Crystal record: W2V2Ge3Si5 (Pm)

W2V2Ge3Si5 was modelled from W2Mo2Ge3Si5 (Pm; itself made from WSi2 by substitution) by replacing Mo by V.

Quantum ESPRESSO relaxed the cell in PBEsol, with GBRV 1.5 ultrasoft PBEsol pseudopotentials, cutoffs of 50 Ry for the orbitals and 400 Ry for the density, and Gaussian smearing of 0.1 eV. A copy was also relaxed with the machine-learned potential SevenNet-0.

Computing times, on virtual CPUs of a shared server
Method | k-points | One run
PBEsol (Quantum ESPRESSO) | 7×7×4 | 3.4 min on 8 CPUs
MS2 (VASP) | 7×7×4 | not given
SevenNet-0 | n/a | under 1 s on 1 CPU
One run is the wall time to compute the 12-atom cell from scratch, at fixed geometry with those k-points, plus any analysis of its bands, orbitals and charges, which differs between methods.

The density of states is a broadened average over interpolated bands, and can be 20% or more from the value at the Fermi level itself.

data_W2V2Ge3Si5
_symmetry_space_group_name_H-M 'Pm'
_symmetry_Int_Tables_number 6
_cell_length_a 4.563
_cell_length_b 4.533
_cell_length_c 7.858
_cell_angle_alpha 90
_cell_angle_beta 90.55
_cell_angle_gamma 90
loop_
_atom_site_label
_atom_site_fract_x
_atom_site_fract_y
_atom_site_fract_z
Si1 0.4994 0 0.1589
Si2 0.5045 0 0.839
Si3 0.2562 0.5 0.5903
Si4 0.2436 0.5 0.9148
Si5 0.7563 0.5 0.0733
Ge1 0.9992 0 0.3236
Ge2 0.9933 0 0.6763
Ge3 0.7514 0.5 0.4238
V1 0.0007 0 0.9994
V2 0.7454 0.5 0.7538
W1 0.4934 0 0.502
W2 0.2568 0.5 0.2449

Property | PBEsol | SevenNet-0
Formation energy (eV/atom) | −0.334 | −0.288
Volume per atom (Å³) | 13.54 | 13.93
Bulk modulus (GPa) | n/a | 188
Density of states within 0.4 eV of E_F (states/eV per atom) | 0.32 | n/a

It has no band gap in PBEsol, and the states at the Fermi level are mainly V d and W d.

At 0 K, SevenNet-0 finds no imaginary vibration in a supercell of 48 atoms.